Relaxed structures: Ba2La4SO7

Biaxial strain was applied to Ba2La4SO7 in the (0001) plane. Positive strain is tensile. Indices refer to the conventional cell of the ordered crystal (R3m). The atoms and the rest of the lattice relaxed, so that the only stress is the imposed one.

Ba2La4SO7 (R3m), relaxed in HSE06 (our DFT code):
{"group": "R3m", "cell": {"a": 7.548, "c": 18.31}, "sites": [["Ba", "3a", 0, 0, 0.5037], ["Ba", "3a", 0, 0, 0.7116], ["La", "3a", 0, 0, 0.1284], ["La", "9b", 0.1715, 0.343, 0.9643], ["O", "3a", 0, 0, 0.3635], ["O", "9b", 0.0474, 0.5237, 0.8909], ["O", "9b", 0.1976, 0.3952, 0.7034], ["S", "3a", 0, 0, 0.8669]]}

Ba2La4SO7 (R3m), relaxed in GAM (VASP):
{"group": "R3m", "cell": {"a": 7.639, "c": 18.524}, "sites": [["Ba", "3a", 0, 0, 0.5034], ["Ba", "3a", 0, 0, 0.7143], ["La", "3a", 0, 0, 0.1276], ["La", "9b", 0.1715, 0.3431, 0.9638], ["O", "3a", 0, 0, 0.3636], ["O", "9b", 0.0483, 0.5241, 0.8906], ["O", "9b", 0.1975, 0.395, 0.7032], ["S", "3a", 0, 0, 0.8684]]}

Ba2La4SO7 (R3m), relaxed in BLYP (VASP):
{"group": "R3m", "cell": {"a": 7.683, "c": 18.633}, "sites": [["Ba", "3a", 0, 0, 0.5037], ["Ba", "3a", 0, 0, 0.7138], ["La", "3a", 0, 0, 0.1279], ["La", "9b", 0.1716, 0.3433, 0.9641], ["O", "3a", 0, 0, 0.3637], ["O", "9b", 0.0488, 0.5244, 0.8904], ["O", "9b", 0.1975, 0.395, 0.703], ["S", "3a", 0, 0, 0.8682]]}

Ba2La4SO7 (R3m), relaxed in r2SCAN+SOC (our DFT code):
{"group": "R3m", "cell": {"a": 7.565, "c": 18.34}, "sites": [["Ba", "3a", 0, 0, 0.5034], ["Ba", "3a", 0, 0, 0.7099], ["La", "3a", 0, 0, 0.1287], ["La", "9b", 0.1713, 0.3426, 0.9644], ["O", "3a", 0, 0, 0.3633], ["O", "9b", 0.0466, 0.5233, 0.8913], ["O", "9b", 0.1979, 0.3959, 0.7038], ["S", "3a", 0, 0, 0.866]]}

Ba2La4SO7 (R3m), +1.5% biaxial strain in the (0001) plane, relaxed in HSE06 (our DFT code):
{"group": "R3m", "cell": {"a": 7.661, "c": 18.112}, "sites": [["Ba", "3a", 0, 0, 0.5046], ["Ba", "3a", 0, 0, 0.7113], ["La", "3a", 0, 0, 0.1277], ["La", "9b", 0.172, 0.3439, 0.9644], ["O", "3a", 0, 0, 0.3642], ["O", "9b", 0.0495, 0.5247, 0.891], ["O", "9b", 0.1977, 0.3955, 0.7028], ["S", "3a", 0, 0, 0.868]]}

Ba2La4SO7 (R3m), +1.5% biaxial strain in the (0001) plane, relaxed in PBEsol (our DFT code):
{"group": "R3m", "cell": {"a": 7.608, "c": 17.955}, "sites": [["Ba", "3a", 0, 0, 0.5049], ["Ba", "3a", 0, 0, 0.7107], ["La", "3a", 0, 0, 0.1285], ["La", "9b", 0.1717, 0.3434, 0.9646], ["O", "3a", 0, 0, 0.3642], ["O", "9b", 0.0495, 0.5248, 0.8906], ["O", "9b", 0.1977, 0.3954, 0.7027], ["S", "3a", 0, 0, 0.8678]]}

Ba2La4SO7 (R3m), +1.5% biaxial strain in the (0001) plane, relaxed in r2SCAN (our DFT code):
{"group": "R3m", "cell": {"a": 7.679, "c": 18.137}, "sites": [["Ba", "3a", 0, 0, 0.5045], ["Ba", "3a", 0, 0, 0.7098], ["La", "3a", 0, 0, 0.1282], ["La", "9b", 0.1718, 0.3435, 0.9645], ["O", "3a", 0, 0, 0.364], ["O", "9b", 0.0487, 0.5244, 0.8913], ["O", "9b", 0.198, 0.396, 0.703], ["S", "3a", 0, 0, 0.8672]]}

Ba2La4SO7 (R3m), +1.5% biaxial strain in the (0001) plane, relaxed in GAM (VASP):
{"group": "R3m", "cell": {"a": 7.754, "c": 18.327}, "sites": [["Ba", "3a", 0, 0, 0.5044], ["Ba", "3a", 0, 0, 0.7138], ["La", "3a", 0, 0, 0.1269], ["La", "9b", 0.172, 0.344, 0.9638], ["O", "3a", 0, 0, 0.3644], ["O", "9b", 0.0504, 0.5252, 0.8908], ["O", "9b", 0.1977, 0.3954, 0.7025], ["S", "3a", 0, 0, 0.8693]]}

Ba2La4SO7 (R3m), +1.5% biaxial strain in the (0001) plane, relaxed in r2SCAN+SOC (our DFT code):
{"group": "R3m", "cell": {"a": 7.679, "c": 18.137}, "sites": [["Ba", "3a", 0, 0, 0.5045], ["Ba", "3a", 0, 0, 0.7098], ["La", "3a", 0, 0, 0.1282], ["La", "9b", 0.1718, 0.3435, 0.9645], ["O", "3a", 0, 0, 0.364], ["O", "9b", 0.0488, 0.5244, 0.8913], ["O", "9b", 0.198, 0.3959, 0.703], ["S", "3a", 0, 0, 0.8672]]}

Ba2La4SO7 (R3m), +3% biaxial strain in the (0001) plane, relaxed in HSE06 (our DFT code):
{"group": "R3m", "cell": {"a": 7.775, "c": 17.927}, "sites": [["Ba", "3a", 0, 0, 0.5053], ["Ba", "3a", 0, 0, 0.711], ["La", "3a", 0, 0, 0.1269], ["La", "9b", 0.1724, 0.3449, 0.9643], ["O", "3a", 0, 0, 0.3648], ["O", "9b", 0.0515, 0.5257, 0.8912], ["O", "9b", 0.1981, 0.3961, 0.7022], ["S", "3a", 0, 0, 0.8689]]}

Ba2La4SO7 (R3m), +3% biaxial strain in the (0001) plane, relaxed in PBEsol (our DFT code):
{"group": "R3m", "cell": {"a": 7.72, "c": 17.759}, "sites": [["Ba", "3a", 0, 0, 0.5058], ["Ba", "3a", 0, 0, 0.7105], ["La", "3a", 0, 0, 0.1278], ["La", "9b", 0.1721, 0.3443, 0.9646], ["O", "3a", 0, 0, 0.3648], ["O", "9b", 0.0516, 0.5258, 0.8907], ["O", "9b", 0.1979, 0.3957, 0.702], ["S", "3a", 0, 0, 0.869]]}

Ba2La4SO7 (R3m), +3% biaxial strain in the (0001) plane, relaxed in r2SCAN (our DFT code):
{"group": "R3m", "cell": {"a": 7.793, "c": 17.947}, "sites": [["Ba", "3a", 0, 0, 0.5053], ["Ba", "3a", 0, 0, 0.7097], ["La", "3a", 0, 0, 0.1274], ["La", "9b", 0.1722, 0.3444, 0.9645], ["O", "3a", 0, 0, 0.3646], ["O", "9b", 0.0509, 0.5254, 0.8914], ["O", "9b", 0.1982, 0.3964, 0.7023], ["S", "3a", 0, 0, 0.8683]]}

Ba2La4SO7 (R3m), +3% biaxial strain in the (0001) plane, relaxed in GAM (VASP):
{"group": "R3m", "cell": {"a": 7.869, "c": 18.141}, "sites": [["Ba", "3a", 0, 0, 0.5051], ["Ba", "3a", 0, 0, 0.7133], ["La", "3a", 0, 0, 0.126], ["La", "9b", 0.1724, 0.3449, 0.9637], ["O", "3a", 0, 0, 0.3652], ["O", "9b", 0.0524, 0.5262, 0.8912], ["O", "9b", 0.1981, 0.3962, 0.702], ["S", "3a", 0, 0, 0.87]]}

Ba2La4SO7 (R3m), +3% biaxial strain in the (0001) plane, relaxed in r2SCAN+SOC (our DFT code):
{"group": "R3m", "cell": {"a": 7.792, "c": 17.946}, "sites": [["Ba", "3a", 0, 0, 0.5053], ["Ba", "3a", 0, 0, 0.7097], ["La", "3a", 0, 0, 0.1275], ["La", "9b", 0.1722, 0.3444, 0.9645], ["O", "3a", 0, 0, 0.3646], ["O", "9b", 0.0509, 0.5255, 0.8914], ["O", "9b", 0.1982, 0.3964, 0.7023], ["S", "3a", 0, 0, 0.8683]]}

Ba2La4SO7 (R3m), +4.5% biaxial strain in the (0001) plane, relaxed in HSE06 (our DFT code):
{"group": "R3m", "cell": {"a": 7.888, "c": 17.756}, "sites": [["Ba", "3a", 0, 0, 0.5057], ["Ba", "3a", 0, 0, 0.7109], ["La", "3a", 0, 0, 0.1257], ["La", "9b", 0.173, 0.3459, 0.964], ["O", "3a", 0, 0, 0.3655], ["O", "9b", 0.0534, 0.5267, 0.8918], ["O", "9b", 0.1986, 0.3972, 0.7018], ["S", "3a", 0, 0, 0.8698]]}

Ba2La4SO7 (R3m), +4.5% biaxial strain in the (0001) plane, relaxed in PBEsol (our DFT code):
{"group": "R3m", "cell": {"a": 7.833, "c": 17.576}, "sites": [["Ba", "3a", 0, 0, 0.5063], ["Ba", "3a", 0, 0, 0.7105], ["La", "3a", 0, 0, 0.1271], ["La", "9b", 0.1726, 0.3451, 0.9645], ["O", "3a", 0, 0, 0.3653], ["O", "9b", 0.0539, 0.527, 0.891], ["O", "9b", 0.1982, 0.3965, 0.7014], ["S", "3a", 0, 0, 0.87]]}

Ba2La4SO7 (R3m), +4.5% biaxial strain in the (0001) plane, relaxed in r2SCAN (our DFT code):
{"group": "R3m", "cell": {"a": 7.906, "c": 17.77}, "sites": [["Ba", "3a", 0, 0, 0.5058], ["Ba", "3a", 0, 0, 0.7097], ["La", "3a", 0, 0, 0.1265], ["La", "9b", 0.1727, 0.3454, 0.9643], ["O", "3a", 0, 0, 0.3652], ["O", "9b", 0.053, 0.5265, 0.8917], ["O", "9b", 0.1986, 0.3973, 0.7018], ["S", "3a", 0, 0, 0.8693]]}

Ba2La4SO7 (R3m), +4.5% biaxial strain in the (0001) plane, relaxed in GAM (VASP):
{"group": "R3m", "cell": {"a": 7.983, "c": 17.972}, "sites": [["Ba", "3a", 0, 0, 0.5054], ["Ba", "3a", 0, 0, 0.7129], ["La", "3a", 0, 0, 0.1247], ["La", "9b", 0.173, 0.3459, 0.9633], ["O", "3a", 0, 0, 0.3658], ["O", "9b", 0.054, 0.527, 0.8918], ["O", "9b", 0.1988, 0.3975, 0.7017], ["S", "3a", 0, 0, 0.8706]]}

Ba2La4SO7 (R3m), +4.5% biaxial strain in the (0001) plane, relaxed in BLYP (VASP):
{"group": "R3m", "cell": {"a": 8.03, "c": 18.091}, "sites": [["Ba", "3a", 0, 0, 0.5055], ["Ba", "3a", 0, 0, 0.7125], ["La", "3a", 0, 0, 0.1248], ["La", "9b", 0.1731, 0.3463, 0.9636], ["O", "3a", 0, 0, 0.3656], ["O", "9b", 0.0543, 0.5271, 0.8918], ["O", "9b", 0.1988, 0.3976, 0.7017], ["S", "3a", 0, 0, 0.8705]]}

Ba2La4SO7 (R3m), +4.5% biaxial strain in the (0001) plane, relaxed in r2SCAN+SOC (our DFT code):
{"group": "R3m", "cell": {"a": 7.906, "c": 17.769}, "sites": [["Ba", "3a", 0, 0, 0.5058], ["Ba", "3a", 0, 0, 0.7097], ["La", "3a", 0, 0, 0.1265], ["La", "9b", 0.1727, 0.3453, 0.9643], ["O", "3a", 0, 0, 0.3652], ["O", "9b", 0.0531, 0.5265, 0.8917], ["O", "9b", 0.1986, 0.3972, 0.7018], ["S", "3a", 0, 0, 0.8693]]}

Ba2La4SO7 (R3m), +4.5% biaxial strain in the (0001) plane, other dimensions held, relaxed in HSE06 (our DFT code):
{"group": "R3m", "cell": {"a": 7.888, "c": 18.31}, "sites": [["Ba", "3a", 0, 0, 0.5044], ["Ba", "3a", 0, 0, 0.7131], ["La", "3a", 0, 0, 0.1211], ["La", "9b", 0.1741, 0.3482, 0.9625], ["O", "3a", 0, 0, 0.3638], ["O", "9b", 0.0497, 0.5248, 0.894], ["O", "9b", 0.2, 0.4, 0.7027], ["S", "3a", 0, 0, 0.8697]]}

Ba2La4SO7 (R3m), +4.5% biaxial strain in the (0001) plane, other dimensions held, relaxed in PBEsol (our DFT code):
{"group": "R3m", "cell": {"a": 7.833, "c": 18.165}, "sites": [["Ba", "3a", 0, 0, 0.5048], ["Ba", "3a", 0, 0, 0.7136], ["La", "3a", 0, 0, 0.1253], ["La", "9b", 0.1731, 0.3461, 0.9637], ["O", "3a", 0, 0, 0.3644], ["O", "9b", 0.0548, 0.5274, 0.8917], ["O", "9b", 0.1992, 0.3984, 0.7017], ["S", "3a", 0, 0, 0.8704]]}

Ba2La4SO7 (R3m), +4.5% biaxial strain in the (0001) plane, other dimensions held, relaxed in r2SCAN (our DFT code):
{"group": "R3m", "cell": {"a": 7.906, "c": 18.342}, "sites": [["Ba", "3a", 0, 0, 0.5045], ["Ba", "3a", 0, 0, 0.7124], ["La", "3a", 0, 0, 0.1236], ["La", "9b", 0.1734, 0.3469, 0.9632], ["O", "3a", 0, 0, 0.364], ["O", "9b", 0.0521, 0.5261, 0.8931], ["O", "9b", 0.1998, 0.3995, 0.7024], ["S", "3a", 0, 0, 0.8695]]}

Ba2La4SO7 (R3m), +4.5% biaxial strain in the (0001) plane, other dimensions held, relaxed in GAM (VASP):
{"group": "R3m", "cell": {"a": 7.983, "c": 18.524}, "sites": [["Ba", "3a", 0, 0, 0.5041], ["Ba", "3a", 0, 0, 0.7149], ["La", "3a", 0, 0, 0.1199], ["La", "9b", 0.1741, 0.3483, 0.9617], ["O", "3a", 0, 0, 0.364], ["O", "9b", 0.0495, 0.5248, 0.8944], ["O", "9b", 0.2001, 0.4003, 0.7027], ["S", "3a", 0, 0, 0.8705]]}

Ba2La4SO7 (R3m), +4.5% biaxial strain in the (0001) plane, other dimensions held, relaxed in r2SCAN+SOC (our DFT code):
{"group": "R3m", "cell": {"a": 7.906, "c": 18.34}, "sites": [["Ba", "3a", 0, 0, 0.5045], ["Ba", "3a", 0, 0, 0.7124], ["La", "3a", 0, 0, 0.1237], ["La", "9b", 0.1734, 0.3468, 0.9633], ["O", "3a", 0, 0, 0.364], ["O", "9b", 0.0523, 0.5261, 0.893], ["O", "9b", 0.1997, 0.3995, 0.7023], ["S", "3a", 0, 0, 0.8695]]}
